Relaxed structures: Ta3NbW2Ru2

In Ta3NbW2Ru2, every Ru atom was replaced by Co, Cu, Ag or Pt. Each began in the structure of Ta3NbW2Ru2, and the atoms and the lattice relaxed within its symmetry.

Ta3NbW2Ru2 (Pmm2), relaxed in PBEsol:
{"group": "Pmm2", "cell": {"a": 3.174, "b": 6.35, "c": 6.353}, "sites": [["Nb", "1c", 0.5, 0, 0.7473], ["Ru", "2g", 0, 0.2512, 0.0007], ["Ta", "1c", 0.5, 0, 0.2489], ["Ta", "1d", 0.5, 0.5, 0.2516], ["Ta", "1d", 0.5, 0.5, 0.7502], ["W", "2g", 0, 0.2496, 0.5003]]}

Ta3NbW2Ru2 (Pmm2), relaxed in r2SCAN+rVV10:
{"group": "Pmm2", "cell": {"a": 3.182, "b": 6.367, "c": 6.378}, "sites": [["Nb", "1c", 0.5, 0, 0.7473], ["Ru", "2g", 0, 0.2513, 0.0009], ["Ta", "1c", 0.5, 0, 0.2492], ["Ta", "1d", 0.5, 0.5, 0.2515], ["Ta", "1d", 0.5, 0.5, 0.7499], ["W", "2g", 0, 0.2497, 0.5002]]}

Ta3NbW2Ru2 (Pmm2), relaxed in HSE12s:
{"group": "Pmm2", "cell": {"a": 3.178, "b": 6.36, "c": 6.384}, "sites": [["Nb", "1c", 0.5, 0, 0.7469], ["Ru", "2g", 0, 0.2508, 0.0005], ["Ta", "1c", 0.5, 0, 0.249], ["Ta", "1d", 0.5, 0.5, 0.2517], ["Ta", "1d", 0.5, 0.5, 0.7502], ["W", "2g", 0, 0.2493, 0.5006]]}

Ta3NbW2Ru2 (Pmm2), relaxed in HSE06:
{"group": "Pmm2", "cell": {"a": 3.183, "b": 6.367, "c": 6.389}, "sites": [["Nb", "1c", 0.5, 0, 0.7467], ["Ru", "2g", 0, 0.2509, 0.0006], ["Ta", "1c", 0.5, 0, 0.2491], ["Ta", "1d", 0.5, 0.5, 0.2519], ["Ta", "1d", 0.5, 0.5, 0.7501], ["W", "2g", 0, 0.2494, 0.5005]]}

Ta3NbW2Co2 (Pmm2), relaxed in PBEsol:
{"group": "Pmm2", "cell": {"a": 3.156, "b": 6.351, "c": 6.089}, "sites": [["Co", "2g", 0, 0.2647, 0.0011], ["Nb", "1c", 0.5, 0, 0.7583], ["Ta", "1c", 0.5, 0, 0.2373], ["Ta", "1d", 0.5, 0.5, 0.2444], ["Ta", "1d", 0.5, 0.5, 0.7575], ["W", "2g", 0, 0.249, 0.5001]]}

Ta3NbW2Co2 (Pmm2), relaxed in r2SCAN+rVV10 (doubtful: a missing or small moment may come from starting with too little spin, or none):
{"group": "Pmm2", "cell": {"a": 3.159, "b": 6.371, "c": 6.115}, "sites": [["Co", "2g", 0, 0.2668, 0.0012], ["Nb", "1c", 0.5, 0, 0.7589], ["Ta", "1c", 0.5, 0, 0.2372], ["Ta", "1d", 0.5, 0.5, 0.2444], ["Ta", "1d", 0.5, 0.5, 0.7571], ["W", "2g", 0, 0.2489, 0.5]]}

Ta3NbW2Co2 (Pmm2), relaxed in HSE12s (doubtful: a missing or small moment may come from starting with too little spin, or none):
{"group": "Pmm2", "cell": {"a": 3.162, "b": 6.403, "c": 6.144}, "sites": [["Co", "2g", 0, 0.2692, 0.0009], ["Nb", "1c", 0.5, 0, 0.758], ["Ta", "1c", 0.5, 0, 0.2378], ["Ta", "1d", 0.5, 0.5, 0.2447], ["Ta", "1d", 0.5, 0.5, 0.7571], ["W", "2g", 0, 0.2485, 0.5003]]}

Ta3NbW2Co2 (Pmm2), relaxed in HSE06 (doubtful: a missing or small moment may come from starting with too little spin, or none):
{"group": "Pmm2", "cell": {"a": 3.144, "b": 6.432, "c": 6.122}, "sites": [["Co", "2g", 0, 0.2815, 0.0013], ["Nb", "1c", 0.5, 0, 0.7594], ["Ta", "1c", 0.5, 0, 0.2352], ["Ta", "1d", 0.5, 0.5, 0.246], ["Ta", "1d", 0.5, 0.5, 0.7562], ["W", "2g", 0, 0.2476, 0.5003]]}

Ta3NbW2Cu2 (Pmm2), relaxed in PBEsol:
{"group": "Pmm2", "cell": {"a": 3.238, "b": 6.487, "c": 5.961}, "sites": [["Cu", "2g", 0, 0.2539, 0.0009], ["Nb", "1c", 0.5, 0, 0.7537], ["Ta", "1c", 0.5, 0, 0.2433], ["Ta", "1d", 0.5, 0.5, 0.2482], ["Ta", "1d", 0.5, 0.5, 0.7531], ["W", "2g", 0, 0.2495, 0.4999]]}

Ta3NbW2Cu2 (Pmm2), relaxed in r2SCAN+rVV10:
{"group": "Pmm2", "cell": {"a": 3.242, "b": 6.499, "c": 5.997}, "sites": [["Cu", "2g", 0, 0.2551, 0.0012], ["Nb", "1c", 0.5, 0, 0.7537], ["Ta", "1c", 0.5, 0, 0.2435], ["Ta", "1d", 0.5, 0.5, 0.2486], ["Ta", "1d", 0.5, 0.5, 0.7525], ["W", "2g", 0, 0.2495, 0.4997]]}

Ta3NbW2Cu2 (Pmm2), relaxed in HSE12s:
{"group": "Pmm2", "cell": {"a": 3.251, "b": 6.493, "c": 6.069}, "sites": [["Cu", "2g", 0, 0.2533, 0.0008], ["Nb", "1c", 0.5, 0, 0.7492], ["Ta", "1c", 0.5, 0, 0.2474], ["Ta", "1d", 0.5, 0.5, 0.2516], ["Ta", "1d", 0.5, 0.5, 0.7498], ["W", "2g", 0, 0.2493, 0.5002]]}

Ta3NbW2Cu2 (Pmm2), relaxed in HSE06:
{"group": "Pmm2", "cell": {"a": 3.257, "b": 6.5, "c": 6.048}, "sites": [["Cu", "2g", 0, 0.2537, 0.0009], ["Nb", "1c", 0.5, 0, 0.7503], ["Ta", "1c", 0.5, 0, 0.246], ["Ta", "1d", 0.5, 0.5, 0.2507], ["Ta", "1d", 0.5, 0.5, 0.7508], ["W", "2g", 0, 0.2492, 0.5001]]}

Ta3NbW2Ag2 (Pmm2), relaxed in PBEsol:
{"group": "Pmm2", "cell": {"a": 3.271, "b": 6.537, "c": 6.347}, "sites": [["Ag", "2g", 0, 0.2533, 0.0008], ["Nb", "1c", 0.5, 0, 0.7337], ["Ta", "1c", 0.5, 0, 0.2644], ["Ta", "1d", 0.5, 0.5, 0.268], ["Ta", "1d", 0.5, 0.5, 0.7331], ["W", "2g", 0, 0.2496, 0.4996]]}

Ta3NbW2Ag2 (Pmm2), relaxed in r2SCAN+rVV10:
{"group": "Pmm2", "cell": {"a": 3.281, "b": 6.563, "c": 6.365}, "sites": [["Ag", "2g", 0, 0.2538, 0.001], ["Nb", "1c", 0.5, 0, 0.7338], ["Ta", "1c", 0.5, 0, 0.2645], ["Ta", "1d", 0.5, 0.5, 0.268], ["Ta", "1d", 0.5, 0.5, 0.7329], ["W", "2g", 0, 0.2497, 0.4994]]}

Ta3NbW2Ag2 (Pmm2), relaxed in HSE12s:
{"group": "Pmm2", "cell": {"a": 3.278, "b": 6.577, "c": 6.434}, "sites": [["Ag", "2g", 0, 0.2535, 0.0007], ["Nb", "1c", 0.5, 0, 0.7293], ["Ta", "1c", 0.5, 0, 0.2678], ["Ta", "1d", 0.5, 0.5, 0.2711], ["Ta", "1d", 0.5, 0.5, 0.7306], ["W", "2g", 0, 0.2494, 0.4999]]}

Ta3NbW2Ag2 (Pmm2), relaxed in HSE06:
{"group": "Pmm2", "cell": {"a": 3.28, "b": 6.585, "c": 6.423}, "sites": [["Ag", "2g", 0, 0.2546, 0.0008], ["Nb", "1c", 0.5, 0, 0.73], ["Ta", "1c", 0.5, 0, 0.267], ["Ta", "1d", 0.5, 0.5, 0.2707], ["Ta", "1d", 0.5, 0.5, 0.7311], ["W", "2g", 0, 0.2493, 0.4998]]}

Ta3NbW2Pt2 (Pmm2), relaxed in PBEsol:
{"group": "Pmm2", "cell": {"a": 3.253, "b": 6.55, "c": 6.193}, "sites": [["Nb", "1c", 0.5, 0, 0.7477], ["Pt", "2g", 0, 0.2708, 0.0013], ["Ta", "1c", 0.5, 0, 0.248], ["Ta", "1d", 0.5, 0.5, 0.262], ["Ta", "1d", 0.5, 0.5, 0.74], ["W", "2g", 0, 0.2477, 0.4998]]}

Ta3NbW2Pt2 (Pmm2), relaxed in r2SCAN+rVV10:
{"group": "Pmm2", "cell": {"a": 3.255, "b": 6.581, "c": 6.211}, "sites": [["Nb", "1c", 0.5, 0, 0.7488], ["Pt", "2g", 0, 0.273, 0.0015], ["Ta", "1c", 0.5, 0, 0.2469], ["Ta", "1d", 0.5, 0.5, 0.2615], ["Ta", "1d", 0.5, 0.5, 0.7405], ["W", "2g", 0, 0.2478, 0.4997]]}

Ta3NbW2Pt2 (Pmm2), relaxed in HSE12s:
{"group": "Pmm2", "cell": {"a": 3.249, "b": 6.602, "c": 6.219}, "sites": [["Nb", "1c", 0.5, 0, 0.7481], ["Pt", "2g", 0, 0.2761, 0.0012], ["Ta", "1c", 0.5, 0, 0.247], ["Ta", "1d", 0.5, 0.5, 0.2613], ["Ta", "1d", 0.5, 0.5, 0.741], ["W", "2g", 0, 0.2473, 0.5001]]}

Ta3NbW2Pt2 (Pmm2), relaxed in HSE06:
{"group": "Pmm2", "cell": {"a": 3.253, "b": 6.608, "c": 6.224}, "sites": [["Nb", "1c", 0.5, 0, 0.7483], ["Pt", "2g", 0, 0.2765, 0.0012], ["Ta", "1c", 0.5, 0, 0.2467], ["Ta", "1d", 0.5, 0.5, 0.2616], ["Ta", "1d", 0.5, 0.5, 0.7409], ["W", "2g", 0, 0.2473, 0.5001]]}

Ta3NbW2Co2 (Pmm2), held on the lattice of Ta3NbW2Ru2, spin-polarized, relaxed in r2SCAN:
{"group": "Pmm2", "cell": {"a": 3.191, "b": 6.384, "c": 6.395}, "sites": [["Co", "2g", 0, 0.2529, 0.0011], ["Nb", "1c", 0.5, 0, 0.7533], ["Ta", "1c", 0.5, 0, 0.2435], ["Ta", "1d", 0.5, 0.5, 0.2464], ["Ta", "1d", 0.5, 0.5, 0.755], ["W", "2g", 0, 0.2496, 0.4998]]}

Ta3NbW2Co2 (Pmm2), held on the lattice of Ta3NbW2Ru2, spin-polarized, relaxed in PBEsol:
{"group": "Pmm2", "cell": {"a": 3.174, "b": 6.35, "c": 6.353}, "sites": [["Co", "2g", 0, 0.2575, 0.0014], ["Nb", "1c", 0.5, 0, 0.7534], ["Ta", "1c", 0.5, 0, 0.242], ["Ta", "1d", 0.5, 0.5, 0.2461], ["Ta", "1d", 0.5, 0.5, 0.7558], ["W", "2g", 0, 0.2495, 0.4999]]}

Ta3NbW2Co2 (Pmm2), held on the lattice of Ta3NbW2Ru2, spin-polarized, relaxed in r2SCAN+rVV10:
{"group": "Pmm2", "cell": {"a": 3.182, "b": 6.367, "c": 6.378}, "sites": [["Co", "2g", 0, 0.2529, 0.0011], ["Nb", "1c", 0.5, 0, 0.7536], ["Ta", "1c", 0.5, 0, 0.2431], ["Ta", "1d", 0.5, 0.5, 0.2461], ["Ta", "1d", 0.5, 0.5, 0.7553], ["W", "2g", 0, 0.2496, 0.4998]]}

Ta3NbW2Co2 (Pmm2), held on the lattice of Ta3NbW2Ru2, spin-polarized, relaxed in HSE12s:
{"group": "Pmm2", "cell": {"a": 3.178, "b": 6.361, "c": 6.383}, "sites": [["Co", "2g", 0, 0.2514, 0.0004], ["Nb", "1c", 0.5, 0, 0.7515], ["Ta", "1c", 0.5, 0, 0.2456], ["Ta", "1d", 0.5, 0.5, 0.2481], ["Ta", "1d", 0.5, 0.5, 0.7532], ["W", "2g", 0, 0.2493, 0.5004]]}

Ta3NbW2Co2 (Pmm2), held on the lattice of Ta3NbW2Ru2, spin-polarized, relaxed in HSE06:
{"group": "Pmm2", "cell": {"a": 3.183, "b": 6.367, "c": 6.389}, "sites": [["Co", "2g", 0, 0.2517, 0.0005], ["Nb", "1c", 0.5, 0, 0.7527], ["Ta", "1c", 0.5, 0, 0.2441], ["Ta", "1d", 0.5, 0.5, 0.2469], ["Ta", "1d", 0.5, 0.5, 0.7545], ["W", "2g", 0, 0.2493, 0.5003]]}
